Relaxed structures: FeCoB2

In FeCoB2, every Fe atom was replaced by Mn, Ni or Pd. Each began in the structure of FeCoB2, and the atoms and the lattice relaxed within its symmetry.

FeCoB2 (Pmn21), spin-polarized, relaxed in PBEsol (GPAW):
{"group": "Pmn2_1", "cell": {"a": 2.987, "b": 5.242, "c": 3.932}, "sites": [["B", "2a", 0, 0.2099, 0.6224], ["B", "2a", 0, 0.722, 0.8778], ["Co", "2a", 0, 0.0755, 0.1248], ["Fe", "2a", 0, 0.5696, 0.375]]}

MnCoB2 (Pmn21), spin-polarized, relaxed in PBEsol (GPAW):
{"group": "Pmn2_1", "cell": {"a": 3.016, "b": 5.237, "c": 3.982}, "sites": [["B", "2a", 0, 0.206, 0.6203], ["B", "2a", 0, 0.7247, 0.8796], ["Co", "2a", 0, 0.0797, 0.1236], ["Mn", "2a", 0, 0.5652, 0.3766]]}

PdCoB2 (Pmn21), held on the lattice of FeCoB2, relaxed in PBEsol (GPAW):
{"group": "Pmn2_1", "cell": {"a": 2.988, "b": 5.241, "c": 3.932}, "sites": [["B", "2a", 0, 0.1864, 0.6152], ["B", "2a", 0, 0.7479, 0.8766], ["Co", "2a", 0, 0.07, 0.1264], ["Pd", "2a", 0, 0.5809, 0.3818]]}
